Tetragonal CuNiPt6 from first principles

CuNiPt6 was built from FeIrPt6 (I4/mmm) by replacing Ir by Ni, then replacing Fe by Cu.

The geometry is from r2SCAN (VASP, 500 eV cutoff) under symmetry constraints. Values from the machine-learned potential MACE-MPA-0 follow a separate relaxation.

Computing times, on virtual CPUs of a shared Intel Xeon server
Method | k-points | One run
r2SCAN (VASP) | 9×9×9 | not given
r2SCAN (GPAW) | 9×9×9 | 16 min on 8 CPUs
v2-sregTM (VASP) | 9×9×9 | not given
MACE-MPA-0 | n/a | under 1 s on 1 CPU
PBEsol+DMFT (w2dynamics) | 10×10×10 | not given
One run is the wall time to compute the 8-atom cell from scratch, at fixed geometry with those k-points, plus any analysis of its bands, orbitals and charges, which differs between methods. DMFT's k-points and times are for primitive cells, which can have fewer atoms, and one run covers its bands and all the iterations of its loop.

The properties listed below are for a state with no moment on Ni. The density of states is a broadened average over interpolated bands, and can be 20% or more from the value at the Fermi level itself.

{"space_group": "I4/mmm (No. 139)", "abc_angstrom": [3.892, 3.892, 15.072], "angles": [90, 90, 90], "sites": [["Cu", "2a", 0, 0, 0], ["Ni", "2b", 0, 0, 0.5], ["Pt", "4e", 0, 0, 0.2521], ["Pt", "8g", 0, 0.5, 0.1157]]}

Property | Method and value
Formation energy (eV/atom) | r2SCAN gives −0.063, MACE-MPA-0 gives −0.063
Volume per atom (Å³) | r2SCAN gives 14.27, MACE-MPA-0 gives 14.67
Bulk modulus (GPa) | MACE-MPA-0 gives 231
Density of states at E_F (states/eV per atom) | r2SCAN gives 1.43

It has no band gap in r2SCAN, and the states at the Fermi level are mainly Pt d. Dynamical mean-field theory (PBEsol+DMFT in w2dynamics; U = 8.5 eV and J = 0.93 eV on Ni d) describes the paramagnet at 600 K. Such results depend on U and J. The paramagnet is a Fermi liquid. It has a mass enhancement of 1.2 and no large unscreened d moment.

At 0 K, MACE-MPA-0 finds no imaginary vibration in a supercell of 32 atoms.